Relaxed structures: CaLaNi4In2

One point defect at a time was put into CaLaNi4In2: Ca vacancy; La vacancy. The perfect cell has 32 atoms. Its lattice was held, and the atoms relaxed.

CaLaNi4In2 (Pmm2), relaxed in r2SCAN:
{"group": "Pmm2", "cell": {"a": 4.057, "b": 5.188, "c": 7.091}, "sites": [["Ca", "1a", 0, 0, 0.0021], ["In", "1c", 0.5, 0, 0.3765], ["In", "1d", 0.5, 0.5, 0.0491], ["La", "1b", 0, 0.5, 0.4456], ["Ni", "1a", 0, 0, 0.6165], ["Ni", "1b", 0, 0.5, 0.8172], ["Ni", "2h", 0.5, 0.2451, 0.7182]]}

CaLaNi4In2 (Pmm2), relaxed in PBEsol:
{"group": "Pmm2", "cell": {"a": 4.023, "b": 5.13, "c": 7.031}, "sites": [["Ca", "1a", 0, 0, 0.0017], ["In", "1c", 0.5, 0, 0.3727], ["In", "1d", 0.5, 0.5, 0.0539], ["La", "1b", 0, 0.5, 0.4456], ["Ni", "1a", 0, 0, 0.6161], ["Ni", "1b", 0, 0.5, 0.8179], ["Ni", "2h", 0.5, 0.2464, 0.7178]]}

CaLaNi4In2 (Pmm2), relaxed in r2SCAN+rVV10:
{"group": "Pmm2", "cell": {"a": 4.04, "b": 5.157, "c": 7.051}, "sites": [["Ca", "1a", 0, 0, 0.0027], ["In", "1c", 0.5, 0, 0.3745], ["In", "1d", 0.5, 0.5, 0.0508], ["La", "1b", 0, 0.5, 0.4449], ["Ni", "1a", 0, 0, 0.6162], ["Ni", "1b", 0, 0.5, 0.8175], ["Ni", "2h", 0.5, 0.245, 0.7184]]}

A neutral Ca vacancy in CaLaNi4In2 (Pmm2), 32-atom cell, relaxed in r2SCAN:
{"group": "Fmm2", "cell": {"a": 10.377, "b": 16.226, "c": 14.182}, "sites": [["Ca", "4a", 0, 0, 0.4983], ["Ca", "8c", 0, 0.2424, 0.5014], ["In", "8c", 0, 0.1211, 0.6933], ["In", "8c", 0, 0.1236, 0.1826], ["In", "16e", 0.2348, 0.1208, 0.0239], ["La", "8b", 0.25, 0.25, 0.2211], ["La", "8d", 0.2489, 0, 0.2228], ["Ni", "4a", 0, 0, 0.3045], ["Ni", "4a", 0, 0, 0.8334], ["Ni", "8b", 0.25, 0.25, 0.41], ["Ni", "8c", 0, 0.2472, 0.3087], ["Ni", "8d", 0.2347, 0, 0.9056], ["Ni", "16e", 0.1232, 0.1279, 0.8568], ["Ni", "16e", 0.1249, 0.1236, 0.359]]}

A neutral Ca vacancy in CaLaNi4In2 (Pmm2), 32-atom cell, relaxed in PBEsol:
{"group": "Fmm2", "cell": {"a": 10.26, "b": 16.09, "c": 14.062}, "sites": [["Ca", "4a", 0, 0, 0.4983], ["Ca", "8c", 0, 0.2423, 0.5012], ["In", "8c", 0, 0.1212, 0.6913], ["In", "8c", 0, 0.123, 0.1808], ["In", "16e", 0.2345, 0.1206, 0.0261], ["La", "8b", 0.25, 0.25, 0.2209], ["La", "8d", 0.2495, 0, 0.2234], ["Ni", "4a", 0, 0, 0.3049], ["Ni", "4a", 0, 0, 0.8329], ["Ni", "8b", 0.25, 0.25, 0.4101], ["Ni", "8c", 0, 0.2471, 0.308], ["Ni", "8d", 0.2352, 0, 0.9062], ["Ni", "16e", 0.1235, 0.128, 0.8568], ["Ni", "16e", 0.1254, 0.1236, 0.3587]]}

A neutral La vacancy in CaLaNi4In2 (Pmm2), 32-atom cell, relaxed in r2SCAN:
{"group": "Fmm2", "cell": {"a": 10.377, "b": 16.226, "c": 14.182}, "sites": [["Ca", "8b", 0.25, 0.25, 0.2525], ["Ca", "8d", 0.2497, 0, 0.251], ["In", "8c", 0, 0.1213, 0.2702], ["In", "8c", 0, 0.1237, 0.7784], ["In", "16e", 0.2304, 0.1168, 0.9403], ["La", "4a", 0, 0, 0.4758], ["La", "8c", 0, 0.243, 0.4727], ["Ni", "4a", 0, 0, 0.1354], ["Ni", "4a", 0, 0, 0.6604], ["Ni", "8b", 0.25, 0.25, 0.0569], ["Ni", "8c", 0, 0.2475, 0.6579], ["Ni", "8d", 0.2321, 0, 0.0633], ["Ni", "16e", 0.1256, 0.1273, 0.1104], ["Ni", "16e", 0.1302, 0.123, 0.6085]]}

A neutral La vacancy in CaLaNi4In2 (Pmm2), 32-atom cell, relaxed in PBEsol:
{"group": "Fmm2", "cell": {"a": 10.26, "b": 16.09, "c": 14.062}, "sites": [["Ca", "8b", 0.25, 0.25, 0.2527], ["Ca", "8d", 0.2491, 0, 0.2504], ["In", "8c", 0, 0.1211, 0.2724], ["In", "8c", 0, 0.1231, 0.7808], ["In", "16e", 0.2303, 0.1169, 0.9387], ["La", "4a", 0, 0, 0.4755], ["La", "8c", 0, 0.2426, 0.4725], ["Ni", "4a", 0, 0, 0.135], ["Ni", "4a", 0, 0, 0.6603], ["Ni", "8b", 0.25, 0.25, 0.0568], ["Ni", "8c", 0, 0.2474, 0.6586], ["Ni", "8d", 0.2338, 0, 0.0631], ["Ni", "16e", 0.1251, 0.1275, 0.1101], ["Ni", "16e", 0.1293, 0.1231, 0.6084]]}

A neutral La vacancy in CaLaNi4In2 (Pmm2), 32-atom cell, relaxed in r2SCAN+rVV10:
{"group": "Fmm2", "cell": {"a": 10.314, "b": 16.16, "c": 14.102}, "sites": [["Ca", "8b", 0.25, 0.25, 0.253], ["Ca", "8d", 0.2494, 0, 0.2511], ["In", "8c", 0, 0.1212, 0.2709], ["In", "8c", 0, 0.1232, 0.7797], ["In", "16e", 0.2297, 0.1167, 0.9394], ["La", "4a", 0, 0, 0.4752], ["La", "8c", 0, 0.2425, 0.4722], ["Ni", "4a", 0, 0, 0.135], ["Ni", "4a", 0, 0, 0.6604], ["Ni", "8b", 0.25, 0.25, 0.0567], ["Ni", "8c", 0, 0.2473, 0.6584], ["Ni", "8d", 0.2321, 0, 0.063], ["Ni", "16e", 0.1254, 0.1275, 0.1102], ["Ni", "16e", 0.1302, 0.123, 0.6087]]}
